Relaxed structures: Ba2SrAg2

One point defect at a time was put into Ba2SrAg2: Ba-on-Sr antisite; Ag vacancy. The perfect cell has 30 atoms. Its lattice was held, and the atoms relaxed.

A neutral Ba-on-Sr antisite in Ba2SrAg2 (P4/mbm), 30-atom cell, relaxed in r2SCAN:
{"group": "P4/m", "cell": {"a": 8.891, "c": 14.624}, "sites": [["Ag", "4j", 0.1206, 0.3873, 0], ["Ag", "8l", 0.1186, 0.3815, 0.3339], ["Ba", "1a", 0, 0, 0], ["Ba", "4k", 0.1684, 0.6678, 0.5], ["Ba", "8l", 0.1694, 0.6672, 0.1682], ["Sr", "1c", 0.5, 0.5, 0], ["Sr", "2g", 0, 0, 0.3341], ["Sr", "2h", 0.5, 0.5, 0.3345]]}

A neutral Ba-on-Sr antisite in Ba2SrAg2 (P4/mbm), 30-atom cell, relaxed in PBEsol:
{"group": "P4/m", "cell": {"a": 8.678, "c": 14.329}, "sites": [["Ag", "4j", 0.1217, 0.3854, 0], ["Ag", "8l", 0.1196, 0.3806, 0.3338], ["Ba", "1a", 0, 0, 0], ["Ba", "4k", 0.1682, 0.6677, 0.5], ["Ba", "8l", 0.1687, 0.6674, 0.1679], ["Sr", "1c", 0.5, 0.5, 0], ["Sr", "2g", 0, 0, 0.334], ["Sr", "2h", 0.5, 0.5, 0.334]]}

A neutral Ag vacancy in Ba2SrAg2 (P4/mbm), 30-atom cell, relaxed in r2SCAN:
{"group": "Amm2", "cell": {"a": 14.624, "b": 12.573, "c": 12.573}, "sites": [["Ag", "2a", 0, 0, 0.1291], ["Ag", "4c", 0.3318, 0, 0.8813], ["Ag", "4c", 0.3329, 0, 0.1186], ["Ag", "4d", 0, 0.12, 0.5006], ["Ag", "8f", 0.3334, 0.1192, 0.5], ["Ba", "2b", 0.5, 0, 0.3314], ["Ba", "2b", 0.5, 0, 0.6678], ["Ba", "4c", 0.1676, 0, 0.3325], ["Ba", "4c", 0.1693, 0, 0.6641], ["Ba", "4e", 0.5, 0.1679, 0.9997], ["Ba", "8f", 0.166, 0.1672, 0.0004], ["Sr", "4d", 0, 0.2458, 0.2478], ["Sr", "8f", 0.3329, 0.2499, 0.25]]}

A neutral Ag vacancy in Ba2SrAg2 (P4/mbm), 30-atom cell, relaxed in PBEsol:
{"group": "Amm2", "cell": {"a": 14.329, "b": 12.273, "c": 12.273}, "sites": [["Ag", "2a", 0, 0, 0.1273], ["Ag", "4c", 0.3318, 0, 0.8805], ["Ag", "4c", 0.333, 0, 0.1195], ["Ag", "4d", 0, 0.1205, 0.5006], ["Ag", "8f", 0.3332, 0.12, 0.5002], ["Ba", "2b", 0.5, 0, 0.3319], ["Ba", "2b", 0.5, 0, 0.6675], ["Ba", "4c", 0.1676, 0, 0.3325], ["Ba", "4c", 0.1693, 0, 0.6641], ["Ba", "4e", 0.5, 0.1676, 0.9998], ["Ba", "8f", 0.1662, 0.1674, 0.0006], ["Sr", "4d", 0, 0.2459, 0.2479], ["Sr", "8f", 0.3329, 0.2499, 0.25]]}
